Relaxed structures: V2FePt6

One point defect at a time was put into V2FePt6: Fe-on-V antisite; Pt-on-V antisite; V-on-Pt antisite (12-fold site). The perfect cell has 27 atoms. Its lattice was held, and the atoms relaxed.

V2FePt6 (P-62m), spin-polarized, not the ground state, relaxed in PBEsol:
{"group": "P-62m", "cell": {"a": 7.357, "c": 2.711}, "sites": [["Fe", "1b", 0, 0, 0.5], ["Pt", "3f", 0, 0.301, 0], ["Pt", "3g", 0, 0.6357, 0.5], ["V", "2c", "1/3", "2/3", 0]]}

A neutral Fe-on-V antisite in V2FePt6 (P-62m), 27-atom cell, spin-polarized, not the ground state, relaxed in PBEsol:
{"group": "P-6", "cell": {"a": 7.357, "c": 8.134}, "sites": [["Fe", "1b", 0, 0, 0.5], ["Fe", "1e", "2/3", "1/3", 0], ["Fe", "2g", 0, 0, 0.1654], ["Pt", "3j", 0.0011, 0.6991, 0], ["Pt", "3k", 0.3653, 0.0011, 0.5], ["Pt", "6l", 0.0027, 0.3658, 0.1675], ["Pt", "6l", 0.3014, 0.3007, 0.3329], ["V", "1c", "1/3", "2/3", 0], ["V", "2h", "1/3", "2/3", 0.3338], ["V", "2i", "2/3", "1/3", 0.3307]]}

A neutral Pt-on-V antisite in V2FePt6 (P-62m), 27-atom cell, spin-polarized, not the ground state, relaxed in PBEsol:
{"group": "P-6", "cell": {"a": 7.357, "c": 8.134}, "sites": [["Fe", "1b", 0, 0, 0.5], ["Fe", "2g", 0, 0, 0.1675], ["Pt", "1e", "2/3", "1/3", 0], ["Pt", "3j", 0.0087, 0.7072, 0], ["Pt", "3k", 0.3673, 0.0036, 0.5], ["Pt", "6l", 0.0104, 0.37, 0.1709], ["Pt", "6l", 0.3017, 0.2996, 0.333], ["V", "1c", "1/3", "2/3", 0], ["V", "2h", "1/3", "2/3", 0.3368], ["V", "2i", "2/3", "1/3", 0.3294]]}

A neutral V-on-Pt antisite (12-fold site) in V2FePt6 (P-62m), 27-atom cell, spin-polarized, not the ground state, relaxed in PBEsol (doubtful):
{"group": "Amm2", "cell": {"a": 8.134, "b": 12.743, "c": 7.357}, "sites": [["Fe", "2b", 0.5, 0, 0.0007], ["Fe", "4c", 0.1664, 0, 0.9986], ["Pt", "2b", 0.5, 0, 0.6341], ["Pt", "4c", 0.1647, 0, 0.6262], ["Pt", "4c", 0.329, 0, 0.2997], ["Pt", "4d", 0, 0.149, 0.8511], ["Pt", "4e", 0.5, 0.1815, 0.1805], ["Pt", "8f", 0.1651, 0.1779, 0.1911], ["Pt", "8f", 0.3321, 0.15, 0.8478], ["V", "2a", 0, 0, 0.2855], ["V", "4d", 0, 0.17, 0.5065], ["V", "8f", 0.3337, 0.1676, 0.4998]]}
